Computed properties of TiTaIrNi5 (Pmm2)

TiTaIrNi5 was built from TiTaIrCo5 (Pmm2; itself made from TaCo3 by substitution) by replacing Co by Ni.

Our DFT code relaxed the cell in r2SCAN, with our DFT code's soft PAW datasets, plane waves to 500 eV, Gaussian smearing of 0.1 eV. A copy was also relaxed with the hybrid HSE06 (our DFT code), PBEsol (our DFT code) and the machine-learned potential PET-OMat-S.

Computing times, on virtual CPUs of a shared AMD EPYC server
Method | k-points | One run
r2SCAN (our DFT code) | 10×10×5 | 3.7 min on 1 CPU
PBEsol (our DFT code) | 10×10×5 | 84 s on 1 CPU
OFR2 (VASP) | 10×10×5 | not given
SCAN (VASP) | 10×10×5 | not given
HSE06 (our DFT code) | 8×8×4 | 2.7 min on 8 CPUs
PET-OMat-S | n/a | under 1 s on 1 CPU
One run is the wall time to compute the 8-atom cell from scratch, at fixed geometry with those k-points, plus any analysis of its bands, orbitals and charges, which differs between methods.

The properties listed below are for a state with no moment on Ni. HSE06 tends to make a metal's bands too wide and its moments too large, so a GGA is often nearer to measurement. The density of states is a broadened average over interpolated bands, and can be 20% or more from the value at the Fermi level itself.

The crystal is orthorhombic (Pmm2). Its primitive cell in POSCAR format:
TiTaIrNi5
1.0
3.712 0 0
0 3.6491 0
0 0 7.2422
Ti Ni Ta Ir
1 5 1 1
Direct
0 0 0.0031
0 0.5 0.2471
0.5 0.5 0.007
0.5 0 0.2485
0.5 0.5 0.4933
0.5 0 0.7518
0 0 0.4958
0 0.5 0.7534

Property | Method and value
Formation energy (eV/atom) | r2SCAN gives −0.452, HSE06 gives −0.427, PBEsol gives −0.478, PET-OMat-S gives −0.454
Volume per atom (Å³) | r2SCAN gives 12.26, HSE06 gives 12.20, PBEsol gives 12.13, PET-OMat-S gives 12.55
Bulk modulus (GPa) | r2SCAN gives 239, PBEsol gives 243, PET-OMat-S gives 215
Density of states at E_F (states/eV per atom) | r2SCAN gives 0.31, HSE06 gives 0.23, PBEsol gives 0.38
Shear modulus (GPa) | r2SCAN gives 116, PBEsol gives 118, PET-OMat-S gives 103
Debye temperature from elasticity (K) | r2SCAN gives 447, PBEsol gives 449, PET-OMat-S gives 422

It has no band gap in r2SCAN. It has none in HSE06 either. With 13×13×7 k-points in place of 10×10×5, r2SCAN gives a density of states at E_F of 0.36 states/eV per atom.

At 0 K, PBEsol finds no imaginary vibration at the zone centre.